Relaxed structures: AgCu5

In AgCu5, every Cu atom was replaced by Al or Ni. Each began in the structure of AgCu5, and the atoms and the lattice relaxed within its symmetry.

AgCu5 (Pmmm), relaxed in PBEsol (our DFT code):
{"group": "Pmmm", "cell": {"a": 2.641, "b": 3.461, "c": 8.055}, "sites": [["Ag", "1h", 0.5, 0.5, 0.5], ["Cu", "1a", 0, 0, 0], ["Cu", "2q", 0, 0, 0.3109], ["Cu", "2t", 0.5, 0.5, 0.1571]]}

AgCu5 (Pmmm), relaxed in BEEF-vdW (VASP):
{"group": "Pmmm", "cell": {"a": 2.72, "b": 3.563, "c": 8.306}, "sites": [["Ag", "1h", 0.5, 0.5, 0.5], ["Cu", "1a", 0, 0, 0], ["Cu", "2q", 0, 0, 0.3095], ["Cu", "2t", 0.5, 0.5, 0.1566]]}

AgCu5 (Pmmm), relaxed in HSEsol (our DFT code):
{"group": "Pmmm", "cell": {"a": 2.629, "b": 3.511, "c": 8.08}, "sites": [["Ag", "1h", 0.5, 0.5, 0.5], ["Cu", "1a", 0, 0, 0], ["Cu", "2q", 0, 0, 0.3126], ["Cu", "2t", 0.5, 0.5, 0.1579]]}

AgCu5 (Pmmm), relaxed in HSE06 (our DFT code):
{"group": "Pmmm", "cell": {"a": 2.665, "b": 3.563, "c": 8.214}, "sites": [["Ag", "1h", 0.5, 0.5, 0.5], ["Cu", "1a", 0, 0, 0], ["Cu", "2q", 0, 0, 0.3121], ["Cu", "2t", 0.5, 0.5, 0.1579]]}

AgAl5 (Pmmm), relaxed in r2SCAN (our DFT code):
{"group": "Pmmm", "cell": {"a": 2.813, "b": 3.975, "c": 8.71}, "sites": [["Ag", "1h", 0.5, 0.5, 0.5], ["Al", "1a", 0, 0, 0], ["Al", "2q", 0, 0, 0.3308], ["Al", "2t", 0.5, 0.5, 0.1653]]}

AgAl5 (Pmmm), relaxed in PBEsol (our DFT code):
{"group": "Pmmm", "cell": {"a": 2.817, "b": 3.974, "c": 8.73}, "sites": [["Ag", "1h", 0.5, 0.5, 0.5], ["Al", "1a", 0, 0, 0], ["Al", "2q", 0, 0, 0.3334], ["Al", "2t", 0.5, 0.5, 0.1668]]}

AgAl5 (Pmmm), relaxed in HSEsol (our DFT code):
{"group": "Pmmm", "cell": {"a": 2.876, "b": 4.034, "c": 8.415}, "sites": [["Ag", "1h", 0.5, 0.5, 0.5], ["Al", "1a", 0, 0, 0], ["Al", "2q", 0, 0, 0.331], ["Al", "2t", 0.5, 0.5, 0.1658]]}

AgAl5 (Pmmm), relaxed in HSE06 (our DFT code):
{"group": "Pmmm", "cell": {"a": 2.895, "b": 4.06, "c": 8.472}, "sites": [["Ag", "1h", 0.5, 0.5, 0.5], ["Al", "1a", 0, 0, 0], ["Al", "2q", 0, 0, 0.3299], ["Al", "2t", 0.5, 0.5, 0.1654]]}

AgNi5 (Pmmm), spin-polarized, relaxed in PBEsol (our DFT code):
{"group": "Pmmm", "cell": {"a": 2.556, "b": 3.422, "c": 7.873}, "sites": [["Ag", "1h", 0.5, 0.5, 0.5], ["Ni", "1a", 0, 0, 0], ["Ni", "2q", 0, 0, 0.3044], ["Ni", "2t", 0.5, 0.5, 0.1553]]}

AgNi5 (Pmmm), spin-polarized, relaxed in BEEF-vdW (VASP):
{"group": "Pmmm", "cell": {"a": 2.621, "b": 3.47, "c": 8.147}, "sites": [["Ag", "1h", 0.5, 0.5, 0.5], ["Ni", "1a", 0, 0, 0], ["Ni", "2q", 0, 0, 0.3003], ["Ni", "2t", 0.5, 0.5, 0.1541]]}

AgNi5 (Pmmm), held on the lattice of AgCu5, spin-polarized, relaxed in r2SCAN (our DFT code):
{"group": "Pmmm", "cell": {"a": 2.662, "b": 3.436, "c": 8.179}, "sites": [["Ag", "1h", 0.5, 0.5, 0.5], ["Ni", "1a", 0, 0, 0], ["Ni", "2q", 0, 0, 0.2968], ["Ni", "2t", 0.5, 0.5, 0.1523]]}

AgNi5 (Pmmm), held on the lattice of AgCu5, spin-polarized, relaxed in PBEsol (our DFT code):
{"group": "Pmmm", "cell": {"a": 2.642, "b": 3.457, "c": 8.06}, "sites": [["Ag", "1h", 0.5, 0.5, 0.5], ["Ni", "1a", 0, 0, 0], ["Ni", "2q", 0, 0, 0.3004], ["Ni", "2t", 0.5, 0.5, 0.1542]]}

AgNi5 (Pmmm), held on the lattice of AgCu5, spin-polarized, relaxed in HSEsol (our DFT code):
{"group": "Pmmm", "cell": {"a": 2.63, "b": 3.509, "c": 8.081}, "sites": [["Ag", "1h", 0.5, 0.5, 0.5], ["Ni", "1a", 0, 0, 0], ["Ni", "2q", 0, 0, 0.3078], ["Ni", "2t", 0.5, 0.5, 0.1572]]}

AgNi5 (Pmmm), held on the lattice of AgCu5, spin-polarized, relaxed in HSE06 (our DFT code) (doubtful):
{"group": "Pmmm", "cell": {"a": 2.665, "b": 3.562, "c": 8.215}, "sites": [["Ag", "1h", 0.5, 0.5, 0.5], ["Ni", "1a", 0, 0, 0], ["Ni", "2q", 0, 0, 0.309], ["Ni", "2t", 0.5, 0.5, 0.1565]]}
